Orthorhombic BaAg2ZnSi from first principles

BaAg2ZnSi was built from BaAg2ZnSn (Imm2) by replacing Sn by Si.

Method
Structure relaxed by r2SCAN in our DFT code. Relaxed separately: PBEsol (our DFT code) and the machine-learned potential PET-MAD-S 1.6.

Computing times, on virtual CPUs of a shared AMD EPYC server
Method | k-points | One run
r2SCAN (our DFT code) | 8×8×8 | 89 s on 1 CPU
r2SCAN (VASP) | 8×8×8 | not given
PBEsol (our DFT code) | 8×8×8 | 57 s on 1 CPU
mBEEF (VASP) | 8×8×8 | not given
r2SCAN+SOC (our DFT code) | 8×8×8 | 1.8 min on 2 CPUs
HSE06 (our DFT code) | 7×7×7 | 87 s on 4 CPUs
HISS (our DFT code) | 7×7×7 | 92 s on 4 CPUs
PET-MAD-S 1.6 | n/a | under 1 s on 1 CPU
One run is the wall time to compute the 5-atom cell from scratch, at fixed geometry with those k-points, plus any analysis of its bands, orbitals and charges, which differs between methods.

The density of states is a broadened average over interpolated bands, and can be 20% or more from the value at the Fermi level itself.

Structure
The crystal is orthorhombic (Imm2). Its primitive cell in JSON:
{"lattice_angstrom": [[-4.5345, 0.0, 0.0], [0.0, 4.6423, 0.0], [2.2673, -2.3212, -5.3746]], "species": ["Zn", "Ag", "Ag", "Si", "Ba"], "fractional": [[0.3696, 0.3696, 0.7393], [0.6214, 0.6214, 0.2428], [0.2614, 0.7614, 0.5228], [0.7508, 0.2508, 0.5015], [0.0023, 0.0023, 0.0046]]}

Properties
Property | r2SCAN | PBEsol | PET-MAD-S 1.6
Formation energy (eV/atom) | −0.178 | −0.180 | −0.171
Volume per atom (Å³) | 22.63 | 21.80 | 22.84
Bulk modulus (GPa) | n/a | 63 | 53
Density of states at E_F (states/eV per atom) | 0.30 | 0.35 | n/a
Highest phonon at Γ (cm⁻¹) | n/a | 215 | 200

It has no band gap in r2SCAN. It has none in HSE06 or HISS either.

Stability
At 0 K, PBEsol finds no imaginary vibration at the zone centre, though PET-MAD-S 1.6 finds a vibration that is very soft or unstable.